Nb3As2 (P4/m)

This crystal was derived from V3As2 (P4/m) by replacing V by Nb.

How was it computed?
We optimised the atoms and lattice with plane-wave r2SCAN in VASP, keeping the symmetry. We then ran optB88-vdW+SOC (VASP) on the result. For comparison we relaxed it with PBEsol (GPAW) and the machine-learned potential SevenNet-l3i5.

Computing times, on virtual CPUs of a shared Intel Xeon server
Method | k-points | One run
r2SCAN (VASP) | 3×3×9 | not given
r2SCAN (GPAW) | 3×3×9 | 3.6 min on 8 CPUs
PBEsol (GPAW) | 3×3×9 | 97 s on 8 CPUs
optB88-vdW+SOC (VASP) | 3×3×9 | not given
rSCAN (VASP) | 3×3×9 | not given
SevenNet-l3i5 | n/a | under 1 s on 1 CPU
PBEsol+DMFT (w2dynamics) | 10×4×4 | not given
One run is the wall time to compute the 20-atom cell from scratch, at fixed geometry with those k-points, plus any analysis of its bands, orbitals and charges, which differs between methods. DMFT's k-points and times are for primitive cells, which can have fewer atoms, and one run covers its bands and all the iterations of its loop.

The density of states is a broadened average over interpolated bands, and can be 20% or more from the value at the Fermi level itself.

Where are the atoms?
Tetragonal, P4/m (No. 83), with a = 9.949 Å, c = 3.485 Å
Nb 1a (0, 0, 0), 1d (1/2, 1/2, 1/2), 2e (0, 1/2, 0), 4j (0.324, 0.353, 0), 4k (0.219, 0.104, 1/2)
As 4j (0.087, 0.254, 0), 4k (0.473, 0.212, 1/2)

What does the calculation predict?
Method | Formation energy (eV/atom) | Volume per atom (Å³) | Bulk modulus (GPa) | Density of states within 0.4 eV of E_F (states/eV per atom)
r2SCAN | −0.680 | 17.25 | n/a | 0.54
PBEsol | −0.648 | 16.80 | n/a | 0.57
optB88-vdW+SOC | n/a | n/a | n/a | 0.60
SevenNet-l3i5 | −0.584 | 17.74 | 166 | n/a

It has no band gap in r2SCAN, and the states at the Fermi level are mainly Nb d. Dynamical mean-field theory (PBEsol+DMFT in w2dynamics; U = 3 eV and J = 0.48 eV on Nb d; a static U of 2 eV on As p) describes the paramagnet at 600 K. Such results depend on U and J, and some true Mott insulators stay metals. The paramagnet is a Fermi liquid. It has a mass enhancement of 1.1 and no large unscreened d moment.

What is known of its stability?
At 0 K, SevenNet-l3i5 finds no imaginary vibration in a supercell of 80 atoms.